Relaxed structures: HfPt2Si2

One point defect at a time was put into HfPt2Si2: Si vacancy; Hf vacancy. The perfect cell has 25 atoms. Its lattice was held, and the atoms relaxed.

HfPt2Si2 (I4/mmm), relaxed in r2SCAN (VASP):
{"group": "I4/mmm", "cell": {"a": 4.002, "c": 9.942}, "sites": [["Hf", "2a", 0, 0, 0], ["Pt", "4d", 0, 0.5, 0.25], ["Si", "4e", 0, 0, 0.3878]]}

HfPt2Si2 (I4/mmm), relaxed in PBEsol (Quantum ESPRESSO):
{"group": "I4/mmm", "cell": {"a": 3.934, "c": 10.104}, "sites": [["Hf", "2a", 0, 0, 0], ["Pt", "4d", 0, 0.5, 0.25], ["Si", "4e", 0, 0, 0.3898]]}

A neutral Si vacancy in HfPt2Si2 (I4/mmm), 25-atom cell, relaxed in r2SCAN (VASP):
{"group": "I4", "cell": {"a": 8.948, "c": 9.942}, "sites": [["Hf", "2a", 0, 0, 0.6146], ["Hf", "8c", 0.1121, 0.3052, 0.0971], ["Pt", "4b", 0, 0.5, 0.3533], ["Pt", "8c", 0.0953, 0.804, 0.8732], ["Pt", "8c", 0.0998, 0.8007, 0.331], ["Si", "2a", 0, 0, 0.1725], ["Si", "8c", 0.0931, 0.29, 0.7161], ["Si", "8c", 0.0958, 0.2901, 0.4867]]}

A neutral Si vacancy in HfPt2Si2 (I4/mmm), 25-atom cell, relaxed in PBEsol (Quantum ESPRESSO):
{"group": "I4", "cell": {"a": 8.797, "c": 10.104}, "sites": [["Hf", "2a", 0, 0, 0.6123], ["Hf", "8c", 0.1024, 0.3015, 0.0964], ["Pt", "4b", 0, 0.5, 0.3503], ["Pt", "8c", 0.0961, 0.8047, 0.8688], ["Pt", "8c", 0.1001, 0.8015, 0.3378], ["Si", "2a", 0, 0, 0.1714], ["Si", "8c", 0.0955, 0.2917, 0.714], ["Si", "8c", 0.0971, 0.2939, 0.4894]]}

A neutral Hf vacancy in HfPt2Si2 (I4/mmm), 25-atom cell, relaxed in r2SCAN (VASP):
{"group": "I4/m", "cell": {"a": 8.948, "c": 9.942}, "sites": [["Hf", "8h", 0.116, 0.3074, 0.5], ["Pt", "4d", 0, 0.5, 0.25], ["Pt", "16i", 0.101, 0.7958, 0.2624], ["Si", "4e", 0, 0, 0.3888], ["Si", "16i", 0.0938, 0.2905, 0.1126]]}

A neutral Hf vacancy in HfPt2Si2 (I4/mmm), 25-atom cell, relaxed in PBEsol (Quantum ESPRESSO):
{"group": "I4/m", "cell": {"a": 8.797, "c": 10.104}, "sites": [["Hf", "8h", 0.111, 0.304, 0.5], ["Pt", "4d", 0, 0.5, 0.25], ["Pt", "16i", 0.1009, 0.7962, 0.2616], ["Si", "4e", 0, 0, 0.3907], ["Si", "16i", 0.0935, 0.2903, 0.1105]]}
